In5NP3As (Cc)

In5NP3As was built from In5NP3As (Cm; itself made from InP by substitution) by rearranging the P and As atoms into a pattern of space group Cc.

Method
VASP relaxed the cell in PBE, with PBE PAW potentials (N, P, As, In_d), a 520 eV cutoff, Gaussian smearing of 0.02 eV. A copy was also relaxed with the machine-learned potential PET-OMat-S.

Computing times, on virtual CPUs of a shared server
Method | k-points | One run
PBE (VASP) | 3×3×3 | 3.7 min on 6 CPUs
HSE06 (VASP) | 2×2×2 | 10 min on 16 CPUs
PET-OMat-S | n/a | under 1 s on 1 CPU
One run is the wall time to compute the 20-atom cell from scratch, at fixed geometry with those k-points, plus any analysis of its bands, orbitals and charges, which differs between methods.

The formation energy's elemental references include orthorhombic P.

Structure
data_In5NP3As
_symmetry_space_group_name_H-M 'Cc'
_symmetry_Int_Tables_number 9
_cell_length_a 7.088
_cell_length_b 20.73
_cell_length_c 7.087
_cell_angle_alpha 90
_cell_angle_beta 109.19
_cell_angle_gamma 90
loop_
_atom_site_label
_atom_site_fract_x
_atom_site_fract_y
_atom_site_fract_z
N1 0.1712 0.7483 0.3774
P1 0.1716 0.343 0.3762
P2 0.1728 0.1591 0.3766
P3 0.1756 0.5563 0.372
As1 0.1755 0.0573 0.8746
In1 0.0552 0.0526 0.4836
In2 0.0668 0.4506 0.4919
In3 0.0535 0.1674 0.9945
In4 0.0569 0.6626 0.492
In5 0.0194 0.7492 0.0292

Properties
Formation energy (eV/atom): PBE gives −0.097, PET-OMat-S gives −0.110
Volume per atom (Å³): PBE gives 24.59, PET-OMat-S gives 24.56
Bulk modulus (GPa): PET-OMat-S gives 61

It has no band gap in PBE.

Stability
At 0 K, PET-OMat-S finds no imaginary vibration in a supercell of 80 atoms.